Relaxed structures: Pd6AlSn2

The amount of Zn in Pd6AlSn2 was varied, by putting it in place of one Sn atom in cells of 54, 27 and 18 atoms. In each cell the atoms and the lattice relaxed.

Pd6AlSn2 (P-62m), relaxed in HSE12s (our DFT code):
{"group": "P-62m", "cell": {"a": 6.996, "c": 3.425}, "sites": [["Al", "1a", 0, 0, 0], ["Pd", "3f", 0, 0.6159, 0], ["Pd", "3g", 0, 0.2542, 0.5], ["Sn", "2d", "1/3", "2/3", 0.5]]}

Pd6AlSn2 (P-62m), relaxed in HSE06 (our DFT code):
{"group": "P-62m", "cell": {"a": 7.007, "c": 3.43}, "sites": [["Al", "1a", 0, 0, 0], ["Pd", "3f", 0, 0.6169, 0], ["Pd", "3g", 0, 0.2546, 0.5], ["Sn", "2d", "1/3", "2/3", 0.5]]}

Pd6AlSn2 (P-62m), relaxed in rev-vdW-DF2 (CP2K):
{"group": "P-62m", "cell": {"a": 7.092, "c": 3.482}, "sites": [["Al", "1a", 0, 0, 0], ["Pd", "3f", 0, 0.6238, 0], ["Pd", "3g", 0, 0.2525, 0.5], ["Sn", "2d", "1/3", "2/3", 0.5]]}

Zn substituting for Sn in Pd6AlSn2 (P-62m), 8.33% Zn, relaxed in r2SCAN (our DFT code):
{"group": "R3", "cell": {"a": 12.372, "c": 19.601}, "sites": [["Al", "9b", 0.0027, 0.3348, 0.4987], ["Al", "9b", 0.0029, 0.3338, 0.3345], ["Pd", "9b", 0.0813, 0.876, 0.8318], ["Pd", "9b", 0.0813, 0.8765, 0.6685], ["Pd", "9b", 0.0818, 0.8747, 0.1668], ["Pd", "9b", 0.082, 0.8743, 0.9994], ["Pd", "9b", 0.0829, 0.8742, 0.3337], ["Pd", "9b", 0.0831, 0.8745, 0.5], ["Pd", "9b", 0.1732, 0.4199, 0.5848], ["Pd", "9b", 0.1732, 0.4197, 0.9162], ["Pd", "9b", 0.1741, 0.4204, 0.2488], ["Pd", "9b", 0.1744, 0.4209, 0.7496], ["Pd", "9b", 0.1765, 0.4205, 0.0835], ["Pd", "9b", 0.1795, 0.4268, 0.4167], ["Sn", "3a", 0, 0, 0.0822], ["Sn", "3a", 0, 0, 0.2503], ["Sn", "3a", 0, 0, 0.4181], ["Sn", "3a", 0, 0, 0.5871], ["Sn", "3a", 0, 0, 0.9131], ["Sn", "9b", 0.0007, 0.6672, 0.5834], ["Sn", "9b", 0.001, 0.6689, 0.7501], ["Zn", "3a", 0, 0, 0.7501]]}

Zn substituting for Sn in Pd6AlSn2 (P-62m), 8.33% Zn, relaxed in PBEsol (our DFT code):
{"group": "R3", "cell": {"a": 12.396, "c": 19.109}, "sites": [["Al", "9b", 0.0024, 0.3346, 0.832], ["Al", "9b", 0.0026, 0.334, 0.6678], ["Pd", "9b", 0.083, 0.877, 0.0019], ["Pd", "9b", 0.0831, 0.8764, 0.165], ["Pd", "9b", 0.0832, 0.8754, 0.5001], ["Pd", "9b", 0.0835, 0.8752, 0.3324], ["Pd", "9b", 0.0842, 0.8751, 0.6672], ["Pd", "9b", 0.0843, 0.8754, 0.8336], ["Pd", "9b", 0.1764, 0.4215, 0.2495], ["Pd", "9b", 0.1766, 0.4215, 0.9179], ["Pd", "9b", 0.1772, 0.4218, 0.5823], ["Pd", "9b", 0.1778, 0.4227, 0.083], ["Pd", "9b", 0.1794, 0.422, 0.4167], ["Pd", "9b", 0.1825, 0.4281, 0.7501], ["Sn", "3a", 0, 0, 0.2454], ["Sn", "3a", 0, 0, 0.4152], ["Sn", "3a", 0, 0, 0.5837], ["Sn", "3a", 0, 0, 0.7517], ["Sn", "3a", 0, 0, 0.9213], ["Sn", "9b", 0.0005, 0.667, 0.9168], ["Sn", "9b", 0.0007, 0.6683, 0.0835], ["Zn", "3a", 0, 0, 0.0835]]}

Zn substituting for Sn in Pd6AlSn2 (P-62m), 8.33% Zn, relaxed in HSE06 (our DFT code):
{"group": "R3", "cell": {"a": 12.128, "c": 20.471}, "sites": [["Al", "9b", 0.0001, 0.3308, 0.8325], ["Al", "9b", 0.0033, 0.3341, 0.3342], ["Pd", "9b", 0.0774, 0.8746, 0.6678], ["Pd", "9b", 0.0775, 0.873, 0.8325], ["Pd", "9b", 0.0784, 0.8732, 0.1666], ["Pd", "9b", 0.0788, 0.8718, 0.3335], ["Pd", "9b", 0.0789, 0.8727, 0.9996], ["Pd", "9b", 0.0793, 0.8726, 0.4999], ["Pd", "9b", 0.1693, 0.4178, 0.5847], ["Pd", "9b", 0.1697, 0.4181, 0.9167], ["Pd", "9b", 0.1699, 0.4182, 0.2486], ["Pd", "9b", 0.1701, 0.4185, 0.7493], ["Pd", "9b", 0.1714, 0.4183, 0.0838], ["Pd", "9b", 0.174, 0.4239, 0.4169], ["Sn", "3a", 0, 0, 0.0823], ["Sn", "3a", 0, 0, 0.2501], ["Sn", "3a", 0, 0, 0.4173], ["Sn", "3a", 0, 0, 0.5853], ["Sn", "3a", 0, 0, 0.9144], ["Sn", "9b", 0.0001, 0.6661, 0.25], ["Sn", "9b", 0.0007, 0.6688, 0.7499], ["Zn", "3a", 0, 0, 0.7507]]}

Zn substituting for Sn in Pd6AlSn2 (P-62m), 16.7% Zn, relaxed in r2SCAN (our DFT code):
{"group": "R3", "cell": {"a": 12.477, "c": 9.528}, "sites": [["Al", "9b", 0.0028, 0.3349, 0.3337], ["Pd", "9b", 0.0867, 0.2404, 0.4999], ["Pd", "9b", 0.0873, 0.5104, 0.5026], ["Pd", "9b", 0.088, 0.2452, 0.1653], ["Pd", "9b", 0.205, 0.1234, 0.3368], ["Pd", "9b", 0.2066, 0.1239, 0.6638], ["Pd", "9b", 0.2077, 0.1245, 0.9987], ["Sn", "3a", 0, 0, 0.1727], ["Sn", "3a", 0, 0, 0.8266], ["Sn", "9b", 0.0011, 0.667, 0.1661], ["Zn", "3a", 0, 0, 0.5001]]}

Zn substituting for Sn in Pd6AlSn2 (P-62m), 16.7% Zn, relaxed in PBEsol (our DFT code):
{"group": "R3", "cell": {"a": 12.491, "c": 9.308}, "sites": [["Al", "9b", 0.0024, 0.3347, 0.3337], ["Pd", "9b", 0.0881, 0.2388, 0.5], ["Pd", "9b", 0.089, 0.5134, 0.5023], ["Pd", "9b", 0.0896, 0.5126, 0.8323], ["Pd", "9b", 0.2061, 0.1229, 0.3365], ["Pd", "9b", 0.2074, 0.1233, 0.6638], ["Pd", "9b", 0.2082, 0.1237, 0.9989], ["Sn", "3a", 0, 0, 0.1732], ["Sn", "3a", 0, 0, 0.8258], ["Sn", "9b", 0, 0.6675, 0.4994], ["Zn", "3a", 0, 0, 0.4998]]}

Zn substituting for Sn in Pd6AlSn2 (P-62m), 16.7% Zn, relaxed in HSE06 (our DFT code):
{"group": "R3", "cell": {"a": 12.399, "c": 9.65}, "sites": [["Al", "9b", 0.0029, 0.3347, 0.3336], ["Pd", "9b", 0.0856, 0.2421, 0.5003], ["Pd", "9b", 0.0864, 0.5085, 0.5025], ["Pd", "9b", 0.0868, 0.2462, 0.1648], ["Pd", "9b", 0.2043, 0.1252, 0.3357], ["Pd", "9b", 0.2064, 0.1263, 0.665], ["Pd", "9b", 0.2064, 0.126, 0.9987], ["Sn", "3a", 0, 0, 0.1719], ["Sn", "3a", 0, 0, 0.8274], ["Sn", "9b", 0.0015, 0.6674, 0.1662], ["Zn", "3a", 0, 0, 0.5002]]}

Zn substituting for Sn in Pd6AlSn2 (P-62m), 25% Zn, relaxed in r2SCAN (our DFT code):
{"group": "P-6", "cell": {"a": 7.148, "c": 6.407}, "sites": [["Al", "2g", 0, 0, 0.261], ["Pd", "3j", 0.0016, 0.7427, 0], ["Pd", "3k", 0.2752, 0.2696, 0.5], ["Pd", "6l", 0.3806, 0.0056, 0.2547], ["Sn", "1c", "1/3", "2/3", 0], ["Sn", "1d", "1/3", "2/3", 0.5], ["Sn", "1e", "2/3", "1/3", 0], ["Zn", "1f", "2/3", "1/3", 0.5]]}

Zn substituting for Sn in Pd6AlSn2 (P-62m), 25% Zn, relaxed in PBEsol (our DFT code):
{"group": "P-6", "cell": {"a": 7.237, "c": 6.093}, "sites": [["Al", "2g", 0, 0, 0.2408], ["Pd", "3j", 0.2818, 0.0052, 0], ["Pd", "3k", 0.0013, 0.2684, 0.5], ["Pd", "6l", 0.3761, 0.3715, 0.2459], ["Sn", "1c", "1/3", "2/3", 0], ["Sn", "1d", "1/3", "2/3", 0.5], ["Sn", "1f", "2/3", "1/3", 0.5], ["Zn", "1e", "2/3", "1/3", 0]]}

Zn substituting for Sn in Pd6AlSn2 (P-62m), 25% Zn, relaxed in HSE12s (our DFT code):
{"group": "P-6", "cell": {"a": 7.056, "c": 6.571}, "sites": [["Al", "2g", 0, 0, 0.2426], ["Pd", "3j", 0.2666, 0.0044, 0], ["Pd", "3k", 0.0011, 0.2559, 0.5], ["Pd", "6l", 0.3848, 0.3812, 0.2474], ["Sn", "1c", "1/3", "2/3", 0], ["Sn", "1d", "1/3", "2/3", 0.5], ["Sn", "1f", "2/3", "1/3", 0.5], ["Zn", "1e", "2/3", "1/3", 0]]}

Zn substituting for Sn in Pd6AlSn2 (P-62m), 25% Zn, relaxed in HSE06 (our DFT code):
{"group": "P-6", "cell": {"a": 7.09, "c": 6.524}, "sites": [["Al", "2g", 0, 0, 0.258], ["Pd", "3j", 0.0012, 0.744, 0], ["Pd", "3k", 0.269, 0.2644, 0.5], ["Pd", "6l", 0.3834, 0.0041, 0.253], ["Sn", "1c", "1/3", "2/3", 0], ["Sn", "1d", "1/3", "2/3", 0.5], ["Sn", "1e", "2/3", "1/3", 0], ["Zn", "1f", "2/3", "1/3", 0.5]]}

Zn substituting for Sn in Pd6AlSn2 (P-62m), 25% Zn, relaxed in rev-vdW-DF2 (CP2K):
{"group": "P-6", "cell": {"a": 7.221, "c": 6.476}, "sites": [["Al", "2g", 0, 0, 0.2372], ["Pd", "3j", 0.2763, 0.0063, 0], ["Pd", "3k", 0.0028, 0.2562, 0.5], ["Pd", "6l", 0.3786, 0.3706, 0.2429], ["Sn", "1c", "1/3", "2/3", 0], ["Sn", "1d", "1/3", "2/3", 0.5], ["Sn", "1f", "2/3", "1/3", 0.5], ["Zn", "1e", "2/3", "1/3", 0]]}
